Relaxed structures: TaNbP2

The Nb and Ta atoms of TaNbP2 were arranged in different patterns on the sites that they share. All patterns used one cell of 12 atoms with 6 of these sites, and the atoms and the lattice relaxed.

TaNbP2 (Imm2), Imm2 order with 17% unlike pairs, relaxed in r2SCAN (VASP):
{"group": "Imm2", "cell": {"a": 3.326, "b": 3.33, "c": 34.326}, "sites": [["Nb", "2a", 0, 0, 0.1665], ["Nb", "2b", 0, 0.5, 0.0831], ["Nb", "2b", 0, 0.5, 0.7502], ["P", "2a", 0, 0, 0.306], ["P", "2a", 0, 0, 0.6388], ["P", "2a", 0, 0, 0.9724], ["P", "2b", 0, 0.5, 0.2223], ["P", "2b", 0, 0.5, 0.5554], ["P", "2b", 0, 0.5, 0.8892], ["Ta", "2a", 0, 0, 0.5], ["Ta", "2a", 0, 0, 0.8338], ["Ta", "2b", 0, 0.5, 0.4169]]}

TaNbP2 (Imm2), Imm2 order with 17% unlike pairs, relaxed in PBEsol (VASP):
{"group": "Imm2", "cell": {"a": 3.31, "b": 3.315, "c": 33.919}, "sites": [["Nb", "2a", 0, 0, 0.1665], ["Nb", "2b", 0, 0.5, 0.0831], ["Nb", "2b", 0, 0.5, 0.75], ["P", "2a", 0, 0, 0.3058], ["P", "2a", 0, 0, 0.6391], ["P", "2a", 0, 0, 0.9726], ["P", "2b", 0, 0.5, 0.2223], ["P", "2b", 0, 0.5, 0.5558], ["P", "2b", 0, 0.5, 0.8892], ["Ta", "2a", 0, 0, 0.5001], ["Ta", "2a", 0, 0, 0.8335], ["Ta", "2b", 0, 0.5, 0.4168]]}

TaNbP2 (Imm2), Imm2 order with 50% unlike pairs, relaxed in r2SCAN (VASP):
{"group": "Imm2", "cell": {"a": 3.323, "b": 3.334, "c": 11.441}, "sites": [["Nb", "2a", 0, 0, 0.5005], ["P", "2a", 0, 0, 0.9171], ["P", "2b", 0, 0.5, 0.1677], ["Ta", "2b", 0, 0.5, 0.7507]]}

TaNbP2 (Imm2), Imm2 order with 50% unlike pairs, relaxed in PBEsol (VASP):
{"group": "Imm2", "cell": {"a": 3.306, "b": 3.319, "c": 11.309}, "sites": [["Nb", "2a", 0, 0, 0.5002], ["P", "2a", 0, 0, 0.9176], ["P", "2b", 0, 0.5, 0.1677], ["Ta", "2b", 0, 0.5, 0.7505]]}

TaNbP2 (Imm2), Imm2 order with 33% unlike pairs, relaxed in r2SCAN (VASP):
{"group": "Imm2", "cell": {"a": 3.326, "b": 3.331, "c": 34.325}, "sites": [["Nb", "2a", 0, 0, 0.4999], ["Nb", "2a", 0, 0, 0.8333], ["Nb", "2b", 0, 0.5, 0.7498], ["P", "2a", 0, 0, 0.0277], ["P", "2a", 0, 0, 0.361], ["P", "2a", 0, 0, 0.694], ["P", "2b", 0, 0.5, 0.2776], ["P", "2b", 0, 0.5, 0.6108], ["P", "2b", 0, 0.5, 0.9442], ["Ta", "2a", 0, 0, 0.1662], ["Ta", "2b", 0, 0.5, 0.0831], ["Ta", "2b", 0, 0.5, 0.4165]]}

TaNbP2 (Imm2), Imm2 order with 33% unlike pairs, relaxed in PBEsol (VASP):
{"group": "Imm2", "cell": {"a": 3.31, "b": 3.315, "c": 33.919}, "sites": [["Nb", "2a", 0, 0, 0.7499], ["Nb", "2b", 0, 0.5, 0.4999], ["Nb", "2b", 0, 0.5, 0.8334], ["P", "2a", 0, 0, 0.2775], ["P", "2a", 0, 0, 0.6107], ["P", "2a", 0, 0, 0.9441], ["P", "2b", 0, 0.5, 0.0274], ["P", "2b", 0, 0.5, 0.3608], ["P", "2b", 0, 0.5, 0.6941], ["Ta", "2a", 0, 0, 0.0831], ["Ta", "2a", 0, 0, 0.4165], ["Ta", "2b", 0, 0.5, 0.1664]]}
